Relaxed structures: CoAl

One point defect at a time was put into CoAl: Al vacancy; Co vacancy. The perfect cell has 32 atoms. Its lattice was held, and the atoms relaxed.

A neutral Al vacancy in CoAl (Pm-3m), 32-atom cell, relaxed in PBEsol (GPAW):
{"group": "Fm-3m", "cell": {"a": 11.319}, "sites": [["Al", "4b", 0, 0, 0.5], ["Al", "8c", 0.25, 0.25, 0.25], ["Al", "24d", 0, 0.25, 0.25], ["Al", "24e", 0, 0, 0.2467], ["Co", "32f", 0.1243, 0.1243, 0.1243], ["Co", "32f", 0.1244, 0.1244, 0.3756]]}

A neutral Co vacancy in CoAl (Pm-3m), 32-atom cell, relaxed in PBEsol (GPAW):
{"group": "Fm-3m", "cell": {"a": 11.319}, "sites": [["Al", "32f", 0.1218, 0.1218, 0.1218], ["Al", "32f", 0.1252, 0.1252, 0.3748], ["Co", "4b", 0, 0, 0.5], ["Co", "8c", 0.25, 0.25, 0.25], ["Co", "24d", 0, 0.25, 0.25], ["Co", "24e", 0, 0, 0.2536]]}
